Relaxed structures: SiGe

In SiGe, one Ge atom in 18 (site 5 of 6) was replaced by As, Sb or Bi. All runs used one cell of 36 atoms, in which the atoms and the lattice relaxed.

As substituting for Ge (site 5 of 6) in SiGe (P3m1), 1 in 18, relaxed in PBEsol (GPAW):
{"group": "P31m", "cell": {"a": 6.816, "c": 19.206}, "sites": [["As", "1a", 0, 0, 0.0459], ["Ge", "1a", 0, 0, 0.9144], ["Ge", "2b", "1/3", "2/3", 0.0449], ["Ge", "2b", "1/3", "2/3", 0.917], ["Ge", "3c", 0, 0.3326, 0.7511], ["Ge", "3c", 0, 0.3342, 0.2508], ["Ge", "3c", 0, 0.6663, 0.7065], ["Ge", "3c", 0, 0.6667, 0.5783], ["Si", "1a", 0, 0, 0.4144], ["Si", "1a", 0, 0, 0.5369], ["Si", "2b", "1/3", "2/3", 0.4147], ["Si", "2b", "1/3", "2/3", 0.537], ["Si", "3c", 0, 0.3337, 0.3765], ["Si", "3c", 0, 0.3355, 0.8759], ["Si", "3c", 0, 0.6634, 0.0882], ["Si", "3c", 0, 0.6681, 0.2098]]}

Sb substituting for Ge (site 5 of 6) in SiGe (P3m1), 1 in 18, relaxed in PBEsol (GPAW):
{"group": "P31m", "cell": {"a": 6.842, "c": 19.297}, "sites": [["Ge", "1a", 0, 0, 0.9076], ["Ge", "2b", "1/3", "2/3", 0.0444], ["Ge", "2b", "1/3", "2/3", 0.9162], ["Ge", "3c", 0, 0.3329, 0.2525], ["Ge", "3c", 0, 0.3343, 0.7494], ["Ge", "3c", 0, 0.6668, 0.5777], ["Ge", "3c", 0, 0.6673, 0.7053], ["Sb", "1a", 0, 0, 0.0453], ["Si", "1a", 0, 0, 0.4153], ["Si", "1a", 0, 0, 0.537], ["Si", "2b", "1/3", "2/3", 0.4151], ["Si", "2b", "1/3", "2/3", 0.5369], ["Si", "3c", 0, 0.3329, 0.3777], ["Si", "3c", 0, 0.3378, 0.8736], ["Si", "3c", 0, 0.6464, 0.0914], ["Si", "3c", 0, 0.6657, 0.2122]]}

Bi substituting for Ge (site 5 of 6) in SiGe (P3m1), 1 in 18, relaxed in PBEsol (GPAW):
{"group": "P31m", "cell": {"a": 6.855, "c": 19.341}, "sites": [["Bi", "1a", 0, 0, 0.0444], ["Ge", "1a", 0, 0, 0.9032], ["Ge", "2b", "1/3", "2/3", 0.0448], ["Ge", "2b", "1/3", "2/3", 0.9162], ["Ge", "3c", 0, 0.3321, 0.2534], ["Ge", "3c", 0, 0.3355, 0.7485], ["Ge", "3c", 0, 0.667, 0.5774], ["Ge", "3c", 0, 0.668, 0.7047], ["Si", "1a", 0, 0, 0.4158], ["Si", "1a", 0, 0, 0.537], ["Si", "2b", "1/3", "2/3", 0.4152], ["Si", "2b", "1/3", "2/3", 0.5369], ["Si", "3c", 0, 0.3323, 0.3783], ["Si", "3c", 0, 0.3389, 0.8726], ["Si", "3c", 0, 0.6378, 0.0929], ["Si", "3c", 0, 0.6643, 0.2132]]}
